Crystal record: Zn5HgS3Te3 (P3m1)

This crystal was built from Cd5HgS3Te3 (P3m1; itself made from CdTe by substitution) by replacing Cd by Zn.

r2SCAN: meta-GGA DFT (VASP), gave the structure
B3LYP: hybrid DFT (VASP), at the r2SCAN geometry
PBEsol: plane-wave DFT (Quantum ESPRESSO), relaxed for itself

Computing times, on virtual CPUs of a shared server
Method | k-points | One run
r2SCAN (VASP) | 7×7×1 | not given
r2SCAN (GPAW) | 7×7×1 | 5.3 min on 8 CPUs
PBEsol (Quantum ESPRESSO) | 7×7×1 | not given
B3LYP (VASP) | 4×4×1 | not given
One run is the wall time to compute the 12-atom cell from scratch, at fixed geometry with those k-points, plus any analysis of its bands, orbitals and charges, which differs between methods.

Spin-orbit coupling is left out of the properties listed below, though the crystal holds Hg and Te. The formation energy's elemental references include the S8 molecule.

{"space_group": "P3m1 (No. 156)", "abc_angstrom": [4.132, 4.132, 20.361], "angles": [90, 90, 120], "sites": [["S", "1a", 0, 0, 0.8717], ["S", "1a", 0, 0, 0.5469], ["S", "1b", 0.3333, 0.6667, 0.3747], ["Zn", "1a", 0, 0, 0.9861], ["Zn", "1b", 0.3333, 0.6667, 0.8401], ["Zn", "1a", 0, 0, 0.661], ["Zn", "1a", 0, 0, 0.3437], ["Zn", "1b", 0.3333, 0.6667, 0.1649], ["Te", "1b", 0.3333, 0.6667, 0.7103], ["Te", "1a", 0, 0, 0.2139], ["Te", "1b", 0.3333, 0.6667, 0.036], ["Hg", "1b", 0.3333, 0.6667, 0.5006]]}

At 0 K, the machine-learned potential PET-MAD-S 1.6 finds no imaginary vibration in a supercell of 48 atoms.

Property | Method and value
Band gap (eV) | r2SCAN gives 0.47, B3LYP gives 1.28, PBEsol gives 0.02
Formation energy (eV/atom) | r2SCAN gives −0.574, PBEsol gives −0.433
Volume per atom (Å³) | r2SCAN gives 25.09, PBEsol gives 24.52
Harmonic-mean electron mass (m_e) | r2SCAN gives 0.132

In r2SCAN the gap is direct; the valence edge is mainly Te p; the conduction edge is mainly Zn s, S s and Hg s.